Relaxed structures: YZrIr2Al

In YZrIr2Al, a fraction x of the Al atoms was replaced by Ga. Every composition used one cell of 10 atoms with 2 of these sites, and the atoms and the lattice relaxed.

YZrIr2Al (F222), relaxed in r2SCAN (our DFT code):
{"group": "F222", "cell": {"a": 5.833, "b": 5.836, "c": 11.679}, "sites": [["Al", "4d", 0.25, 0.25, 0.75], ["Ir", "8g", 0, 0, 0.3894], ["Y", "4a", 0, 0, 0], ["Zr", "4c", 0.25, 0.25, 0.25]]}

YZrIr2Al (F222), relaxed in PBEsol (our DFT code):
{"group": "F222", "cell": {"a": 5.786, "b": 5.788, "c": 11.628}, "sites": [["Al", "4d", 0.25, 0.25, 0.75], ["Ir", "8g", 0, 0, 0.3897], ["Y", "4a", 0, 0, 0], ["Zr", "4c", 0.25, 0.25, 0.25]]}

YZrIr2Al (F222), relaxed in mBEEF (VASP):
{"group": "F222", "cell": {"a": 5.815, "b": 5.818, "c": 11.545}, "sites": [["Al", "4d", 0.25, 0.25, 0.75], ["Ir", "8g", 0, 0, 0.3897], ["Y", "4a", 0, 0, 0], ["Zr", "4c", 0.25, 0.25, 0.25]]}

YZrIr2Al (F222), relaxed in HISS (our DFT code):
{"group": "F222", "cell": {"a": 5.787, "b": 5.789, "c": 11.756}, "sites": [["Al", "4d", 0.25, 0.25, 0.75], ["Ir", "8g", 0, 0, 0.3898], ["Y", "4a", 0, 0, 0], ["Zr", "4c", 0.25, 0.25, 0.25]]}

YZrIr2Al (F222), relaxed in HSE06 (our DFT code):
{"group": "F222", "cell": {"a": 5.801, "b": 5.805, "c": 11.732}, "sites": [["Al", "4d", 0.25, 0.25, 0.75], ["Ir", "8g", 0, 0, 0.3893], ["Y", "4a", 0, 0, 0], ["Zr", "4c", 0.25, 0.25, 0.25]]}

Y2Zr2Ir4AlGa (C222), relaxed in PBEsol (our DFT code):
{"group": "C222", "cell": {"a": 5.751, "b": 11.725, "c": 5.753}, "sites": [["Al", "2a", 0, 0, 0], ["Ga", "2c", 0, 0.5, 0.5], ["Ir", "8l", 0.2474, 0.1409, 0.2463], ["Y", "4k", 0.25, 0.25, 0.751], ["Zr", "2b", 0, 0.5, 0], ["Zr", "2d", 0, 0, 0.5]]}

Y2Zr2Ir4AlGa (C222), relaxed in mBEEF (VASP):
{"group": "C222", "cell": {"a": 5.794, "b": 11.624, "c": 5.785}, "sites": [["Al", "2a", 0, 0, 0], ["Ga", "2c", 0, 0.5, 0.5], ["Ir", "8l", 0.2469, 0.1409, 0.2459], ["Y", "4k", 0.25, 0.25, 0.7506], ["Zr", "2b", 0, 0.5, 0], ["Zr", "2d", 0, 0, 0.5]]}

Y2Zr2Ir4AlGa (C222), relaxed in HISS (our DFT code):
{"group": "C222", "cell": {"a": 5.753, "b": 11.858, "c": 5.754}, "sites": [["Al", "2c", 0, 0.5, 0.5], ["Ga", "2a", 0, 0, 0], ["Ir", "8l", 0.2472, 0.359, 0.2545], ["Y", "4k", 0.25, 0.25, 0.7496], ["Zr", "2b", 0, 0.5, 0], ["Zr", "2d", 0, 0, 0.5]]}

Y2Zr2Ir4AlGa (C222), relaxed in HSE06 (our DFT code):
{"group": "C222", "cell": {"a": 5.768, "b": 11.843, "c": 5.77}, "sites": [["Al", "2a", 0, 0, 0], ["Ga", "2c", 0, 0.5, 0.5], ["Ir", "8l", 0.2468, 0.1406, 0.2453], ["Y", "4k", 0.25, 0.25, 0.7505], ["Zr", "2b", 0, 0.5, 0], ["Zr", "2d", 0, 0, 0.5]]}

YZrIr2Ga (F222), relaxed in r2SCAN (our DFT code):
{"group": "F222", "cell": {"a": 5.753, "b": 5.755, "c": 11.924}, "sites": [["Ga", "4d", 0.25, 0.25, 0.75], ["Ir", "8g", 0, 0, 0.3922], ["Y", "4a", 0, 0, 0], ["Zr", "4c", 0.25, 0.25, 0.25]]}

YZrIr2Ga (F222), relaxed in PBEsol (our DFT code):
{"group": "F222", "cell": {"a": 5.711, "b": 5.712, "c": 11.844}, "sites": [["Ga", "4d", 0.25, 0.25, 0.75], ["Ir", "8g", 0, 0, 0.3923], ["Y", "4a", 0, 0, 0], ["Zr", "4c", 0.25, 0.25, 0.25]]}

YZrIr2Ga (F222), relaxed in HISS (our DFT code):
{"group": "F222", "cell": {"a": 5.722, "b": 5.724, "c": 11.946}, "sites": [["Ga", "4d", 0.25, 0.25, 0.75], ["Ir", "8g", 0, 0, 0.3925], ["Y", "4a", 0, 0, 0], ["Zr", "4c", 0.25, 0.25, 0.25]]}
